Monoclinic Cs2Na3LiP2 from first principles

This crystal was built from Cs2Na3LiAs2 (Pm) by replacing As by P.

The geometry is from HSE06 (our DFT code, 420 eV cutoff) under symmetry constraints. Values from r2SCAN (our DFT code), the machine-learned potential PET-OMat-S and the hybrid CAM-B3LYP (our DFT code) follow a separate relaxation.

Computing times, on virtual CPUs of a shared AMD EPYC server
Method | k-points | One run
HSE06 (our DFT code) | 4×5×4 | 87 s on 2 CPUs
r2SCAN (our DFT code) | 4×5×4 | 71 s on 1 CPU
CAM-B3LYP (our DFT code) | 2×3×2 | 52 s on 1 CPU
PET-OMat-S | n/a | under 1 s on 1 CPU
One run is the wall time to compute the 8-atom cell from scratch, at fixed geometry with those k-points, plus any analysis of its bands, orbitals and charges, which differs between methods. Semilocal runs correct the energies, forces and stresses of CAM-B3LYP (our DFT code) for a coarse k-mesh, and a single run's time leaves them out.

The formation energy's elemental references include orthorhombic P. CAM-B3LYP is a long-range-corrected hybrid that was made for molecules, and leaves out a solid's screening. CAM-B3LYP typically makes a semiconductor's gap 2.5 eV too wide.

Band gap (eV): HSE06 gives 1.09, r2SCAN gives 0.89, CAM-B3LYP gives 3.55
Formation energy (eV/atom): HSE06 gives −0.362, r2SCAN gives −0.447, PET-OMat-S gives −0.328
Volume per atom (Å³): HSE06 gives 30.34, r2SCAN gives 30.36, PET-OMat-S gives 31.01, CAM-B3LYP gives 30.38
Harmonic-mean electron mass (m_e): r2SCAN gives 0.197

LDA in the program GPAW disagrees on the volume per atom, giving 27.88 Å³.

At 0 K, HSE06 finds no imaginary vibration at the zone centre, though CAM-B3LYP finds almost no stiffness against one strain.

{"space_group": "Pm (No. 6)", "abc_angstrom": [6.997, 4.858, 7.141], "angles": [90, 90.63, 90], "sites": [["Li", "1b", 0.7103, 0.5, 0.3338], ["Na", "1a", 0.7976, 0, 0.5151], ["Na", "1a", 0.2164, 0, 0.5191], ["Na", "1b", 0.3035, 0.5, 0.3076], ["P", "1a", 0.519, 0, 0.2355], ["P", "1b", 0.9958, 0.5, 0.5771], ["Cs", "1a", 0.9963, 0, 0.0034], ["Cs", "1b", 0.5117, 0.5, 0.8419]]}